Magnetic moments of ScFe6Ga6 (Immm)

The starting structure is Materials Project mp-11438.

VASP relaxed the atoms and the lattice in PBE, with PBE PAW potentials (Sc_sv, Fe_pv, Ga_d), a 520 eV cutoff, Gaussian smearing of 0.1 eV and 6×6×6 k-points along the computed cell's own vectors. The spins are collinear and spin–orbit coupling is left out, so no moment has an orbital part. An atom's moment is the part within a sphere round it, so the atoms' moments needn't add up to the cell's. In a test, such moments on V to Ni lay typically 0.2 to 0.4 μB from measured ordered moments. In a test, a search of spin orders like the one below ended with antiparallel spins for three in four known antiferromagnets, and with parallel ones for seven in eight ferromagnets.

Computing times, on virtual CPUs of a shared Intel Xeon server
Method | k-points | Work | Runs | Total CPU time
PBE (VASP) | 6×6×6 | 1 cell of 13 atoms, relaxed | 6 | 5.6 h
A total includes any relaxation, mostly from another method's geometry, and further runs for band edges, spin states, other properties or references, whose cells and meshes can differ.

The PBE formation energy is against the pure elements, each relaxed by the same method, and has no fitted corrections. In a test on known compounds, such values lay typically 0.05 eV per atom from measured enthalpies, and over 0.18 in one case of ten. It doesn't show whether the crystal is stable against other compounds.

Net spin moment of the 13-atom cell: PBE gives 10.78 μB
Formation energy: PBE gives −0.313 eV/atom
Volume: PBE gives 13.89 Å³ per atom

In PBE the state given has parallel spins, and no gap or one of under 0.1 eV. Its spins started with sizes of 3 μB on Fe. The crystal was first relaxed from a start with parallel spins, and two other patterns of signs were then tried at that geometry. The first state is the one given. The nearest other had antiparallel spins that cancel, and lay 20 meV per atom of Fe above it. An order that wasn't tried may lie lower. The relaxation kept the symmetry of the atoms and their starting spins. Any distortions of under 0.02 Å were then averaged out.

The crystal is orthorhombic (Immm). Its 13-atom cell in extended XYZ format, in Å:
13
Lattice="-2.494 4.2138 4.297 2.494 -4.2138 4.297 2.494 4.2138 -4.297" pbc="T T T"
Sc 2.494 0 0
Fe 0 6.373 0
Fe 1.247 -2.107 2.148
Fe 1.247 2.107 -2.148
Fe 1.247 2.107 2.148
Fe -1.247 2.107 2.148
Fe 0 2.055 0
Ga 2.494 2.747 0
Ga 2.494 0 2.926
Ga 0 4.214 1.371
Ga 0 0 7.078
Ga 0 0 1.516
Ga 0 1.467 4.297

Spin moments in μB, in the same order of atoms:
PBE: −0.17 1.94 1.91 1.91 1.91 1.91 1.94 −0.05 −0.06 −0.06 −0.07 −0.07 −0.05

The measured lattice constant a is 5.009 Å (Crystallography Open Database entry 1524060, 1982), while PBE gives 4.988 Å. The measured lattice constant b is 8.431 Å (Crystallography Open Database entry 1524060, 1982), while PBE gives 8.428 Å. The measured lattice constant c is 8.613 Å (Crystallography Open Database entry 1524060, 1982), while PBE gives 8.594 Å.